Relaxed structures: Mg3Ti2O7

In Mg3Ti2O7, every Ti atom was replaced by Zr or Hf. Each began in the structure of Mg3Ti2O7, and the atoms and the lattice relaxed within its symmetry.

Mg3Zr2O7 (Cmc21), relaxed in r2SCAN (VASP):
{"group": "Cmc2_1", "cell": {"a": 18.673, "b": 5.361, "c": 5.441}, "sites": [["Mg", "4a", 0, 0.2827, 0.734], ["Mg", "8b", 0.2008, 0.257, 0.817], ["O", "4a", 0, 0.364, 0.3591], ["O", "8b", 0.0794, 0.1082, 0.9038], ["O", "8b", 0.1432, 0.448, 0.5508], ["O", "8b", 0.2079, 0.0999, 0.1817], ["Zr", "8b", 0.1083, 0.2367, 0.2601]]}

Mg3Hf2O7 (Cmc21), relaxed in r2SCAN (VASP):
{"group": "Cmc2_1", "cell": {"a": 18.491, "b": 5.324, "c": 5.437}, "sites": [["Hf", "8b", 0.1068, 0.2438, 0.2561], ["Mg", "4a", 0, 0.2707, 0.7247], ["Mg", "8b", 0.2002, 0.2427, 0.8127], ["O", "4a", 0, 0.3697, 0.3448], ["O", "8b", 0.0788, 0.0962, 0.9126], ["O", "8b", 0.1381, 0.436, 0.5623], ["O", "8b", 0.2078, 0.1135, 0.1816]]}

Mg3Zr2O7 (Cmc21), held on the lattice of Mg3Ti2O7, relaxed in r2SCAN (VASP):
{"group": "Cmc2_1", "cell": {"a": 17.732, "b": 5.13, "c": 5.31}, "sites": [["Mg", "4a", 0, 0.2883, 0.7228], ["Mg", "8b", 0.2027, 0.2707, 0.8299], ["O", "4a", 0, 0.3621, 0.3586], ["O", "8b", 0.078, 0.1192, 0.905], ["O", "8b", 0.1458, 0.449, 0.5535], ["O", "8b", 0.2096, 0.0757, 0.1647], ["Zr", "8b", 0.1095, 0.229, 0.2662]]}

Mg3Zr2O7 (Cmc21), held on the lattice of Mg3Ti2O7, relaxed in PBEsol (VASP):
{"group": "Cmc2_1", "cell": {"a": 17.722, "b": 5.124, "c": 5.309}, "sites": [["Mg", "4a", 0, 0.2884, 0.72], ["Mg", "8b", 0.2028, 0.273, 0.8309], ["O", "4a", 0, 0.3592, 0.3534], ["O", "8b", 0.0775, 0.1187, 0.9079], ["O", "8b", 0.1447, 0.4492, 0.5548], ["O", "8b", 0.2096, 0.0736, 0.1624], ["Zr", "8b", 0.1095, 0.2271, 0.2673]]}
